Relaxed structures: MnCoPt3Ni3

In MnCoPt3Ni3, every Pt atom was replaced by Fe or Pd. Each began in the structure of MnCoPt3Ni3, and the atoms and the lattice relaxed within its symmetry.

MnCoPd3Ni3 (P-4m2), spin-polarized, not the ground state, relaxed in LDA:
{"group": "P-4m2", "cell": {"a": 3.604, "c": 7.326}, "sites": [["Co", "1a", 0, 0, 0], ["Mn", "1d", 0, 0, 0.5], ["Ni", "1c", 0.5, 0.5, 0.5], ["Ni", "2g", 0, 0.5, 0.7437], ["Pd", "1b", 0.5, 0.5, 0], ["Pd", "2g", 0, 0.5, 0.2586]]}

MnCoFe3Ni3 (P-4m2), held on the lattice of MnCoPt3Ni3, spin-polarized, relaxed in LDA (doubtful):
{"group": "P-4m2", "cell": {"a": 3.621, "c": 7.366}, "sites": [["Co", "1a", 0, 0, 0], ["Fe", "1b", 0.5, 0.5, 0], ["Fe", "2g", 0, 0.5, 0.24], ["Mn", "1d", 0, 0, 0.5], ["Ni", "1c", 0.5, 0.5, 0.5], ["Ni", "2g", 0, 0.5, 0.7533]]}
